Relaxed structures: Ti3GeO8

Biaxial strain was applied to Ti3GeO8 in the (010) plane. Positive strain is tensile. Indices refer to the conventional cell of the ordered crystal (Cmmm). The atoms and the rest of the lattice relaxed, so that the only stress is the imposed one.

Ti3GeO8 (Cmmm), -2.4% biaxial strain in the (010) plane, relaxed in PBE (Quantum ESPRESSO):
{"group": "Cmmm", "cell": {"a": 6.352, "b": 6.573, "c": 5.774}, "sites": [["Ge", "2d", 0, 0, 0.5], ["O", "4g", 0.1955, 0.5, 0], ["O", "4h", 0.2015, 0.5, 0.5], ["O", "8n", 0, 0.1947, 0.2552], ["Ti", "2a", 0, 0, 0], ["Ti", "4l", 0, 0.5, 0.2513]]}

Ti3GeO8 (Cmmm), -1.2% biaxial strain in the (010) plane, relaxed in PBE (Quantum ESPRESSO):
{"group": "Cmmm", "cell": {"a": 6.43, "b": 6.546, "c": 5.845}, "sites": [["Ge", "2d", 0, 0, 0.5], ["O", "4g", 0.1949, 0.5, 0], ["O", "4h", 0.2003, 0.5, 0.5], ["O", "8n", 0, 0.1937, 0.2555], ["Ti", "2a", 0, 0, 0], ["Ti", "4l", 0, 0.5, 0.2513]]}

Ti3GeO8 (Cmmm), +1.2% biaxial strain in the (010) plane, relaxed in PBE (Quantum ESPRESSO):
{"group": "Cmmm", "cell": {"a": 6.493, "b": 6.586, "c": 5.987}, "sites": [["Ge", "2d", 0, 0, 0.5], ["O", "4i", 0, 0.3062, 0], ["O", "4j", 0, 0.3024, 0.5], ["O", "8o", 0.1918, 0, 0.2562], ["Ti", "2a", 0, 0, 0], ["Ti", "4l", 0, 0.5, 0.2516]]}

Ti3GeO8 (Cmmm), +2.4% biaxial strain in the (010) plane, relaxed in PBE (Quantum ESPRESSO):
{"group": "Cmmm", "cell": {"a": 6.468, "b": 6.664, "c": 6.058}, "sites": [["Ge", "2d", 0, 0, 0.5], ["O", "4i", 0, 0.3068, 0], ["O", "4j", 0, 0.304, 0.5], ["O", "8o", 0.191, 0, 0.2566], ["Ti", "2a", 0, 0, 0], ["Ti", "4l", 0, 0.5, 0.2519]]}

Ti3GeO8 (Cmmm), +2.4% biaxial strain in the (010) plane, other dimensions held, relaxed in PBE (Quantum ESPRESSO):
{"group": "Cmmm", "cell": {"a": 6.519, "b": 6.664, "c": 6.058}, "sites": [["Ge", "2d", 0, 0, 0.5], ["O", "4i", 0, 0.3073, 0], ["O", "4j", 0, 0.3043, 0.5], ["O", "8o", 0.1908, 0, 0.2562], ["Ti", "2a", 0, 0, 0], ["Ti", "4l", 0, 0.5, 0.2518]]}
